Relaxed structures: Pb6S2SeTe3

In Pb6S2SeTe3, every Pb atom was replaced by Ge, Cd or Hg. Each began in the structure of Pb6S2SeTe3, and the atoms and the lattice relaxed within its symmetry.

Ge6S2SeTe3 (C2/m), unstable to distortion according to a learned potential, relaxed in PBEsol (GPAW):
{"group": "C2/m", "cell": {"a": 6.937, "b": 12.016, "c": 6.895, "beta": 109.6}, "sites": [["Ge", "4i", 0.2344, 0, 0.7241], ["Ge", "8j", 0.2458, 0.3298, 0.7272], ["S", "4h", 0, 0.1665, 0.5], ["Se", "2d", 0, 0.5, 0.5], ["Te", "2a", 0, 0, 0], ["Te", "4g", 0, 0.3358, 0]]}

Cd6S2SeTe3 (C2/m), unstable to distortion according to a learned potential, relaxed in PBEsol (GPAW):
{"group": "C2/m", "cell": {"a": 6.982, "b": 12.086, "c": 7.1, "beta": 109.18}, "sites": [["Cd", "4i", 0.2323, 0, 0.7235], ["Cd", "8j", 0.2467, 0.3293, 0.7273], ["S", "4h", 0, 0.1664, 0.5], ["Se", "2d", 0, 0.5, 0.5], ["Te", "2a", 0, 0, 0], ["Te", "4g", 0, 0.3348, 0]]}

Hg6S2SeTe3 (C2/m), unstable to distortion according to a learned potential, relaxed in PBEsol (GPAW):
{"group": "C2/m", "cell": {"a": 7.025, "b": 12.145, "c": 7.187, "beta": 108.88}, "sites": [["Hg", "4i", 0.2345, 0, 0.7262], ["Hg", "8j", 0.2467, 0.3298, 0.7291], ["S", "4h", 0, 0.1668, 0.5], ["Se", "2d", 0, 0.5, 0.5], ["Te", "2a", 0, 0, 0], ["Te", "4g", 0, 0.3341, 0]]}

Hg6S2SeTe3 (C2/m), held on the lattice of Pb6S2SeTe3, relaxed in r2SCAN (VASP):
{"group": "C2/m", "cell": {"a": 7.703, "b": 13.34, "c": 7.692, "beta": 109.5}, "sites": [["Hg", "4i", 0.2103, 0, 0.6781], ["Hg", "8j", 0.2297, 0.1624, 0.2405], ["S", "4h", 0, 0.1503, 0.5], ["Se", "2d", 0, 0.5, 0.5], ["Te", "2a", 0, 0, 0], ["Te", "4g", 0, 0.3246, 0]]}

Hg6S2SeTe3 (C2/m), held on the lattice of Pb6S2SeTe3, relaxed in PBEsol (GPAW):
{"group": "C2/m", "cell": {"a": 7.59, "b": 13.138, "c": 7.578, "beta": 109.49}, "sites": [["Hg", "4i", 0.2182, 0, 0.7068], ["Hg", "8j", 0.2353, 0.1626, 0.2556], ["S", "4h", 0, 0.1504, 0.5], ["Se", "2d", 0, 0.5, 0.5], ["Te", "2a", 0, 0, 0], ["Te", "4g", 0, 0.3286, 0]]}
